Relaxed structures: CdZnSSe

A uniaxial stress strained CdZnSSe along [0001]. Positive strain is tensile. Indices refer to the conventional cell of the ordered crystal (P3m1). The atoms and the rest of the lattice relaxed, so that the only stress is the imposed one.

CdZnSSe (P3m1), +1.2% uniaxial strain along [0001], relaxed in PBEsol (GPAW):
{"group": "P3m1", "cell": {"a": 3.994, "c": 6.797}, "sites": [["Cd", "1a", 0, 0, 0.4797], ["S", "1a", 0, 0, 0.1099], ["Se", "1b", "1/3", "2/3", 0.6493], ["Zn", "1b", "1/3", "2/3", 0.0091]]}

CdZnSSe (P3m1), +2.4% uniaxial strain along [0001], relaxed in PBEsol (GPAW):
{"group": "P3m1", "cell": {"a": 3.98, "c": 6.877}, "sites": [["Cd", "1a", 0, 0, 0.4786], ["S", "1a", 0, 0, 0.1112], ["Se", "1b", "1/3", "2/3", 0.6504], ["Zn", "1b", "1/3", "2/3", 0.0078]]}

CdZnSSe (P3m1), +3.6% uniaxial strain along [0001], relaxed in PBEsol (GPAW):
{"group": "P3m1", "cell": {"a": 3.966, "c": 6.958}, "sites": [["Cd", "1a", 0, 0, 0.4775], ["S", "1a", 0, 0, 0.1125], ["Se", "1b", "1/3", "2/3", 0.6514], ["Zn", "1b", "1/3", "2/3", 0.0066]]}

CdZnSSe (P3m1), +3.6% uniaxial strain along [0001], other dimensions held, relaxed in PBEsol (GPAW):
{"group": "P3m1", "cell": {"a": 4.009, "c": 6.958}, "sites": [["Cd", "1a", 0, 0, 0.4793], ["S", "1a", 0, 0, 0.112], ["Se", "1b", "1/3", "2/3", 0.6498], ["Zn", "1b", "1/3", "2/3", 0.0069]]}
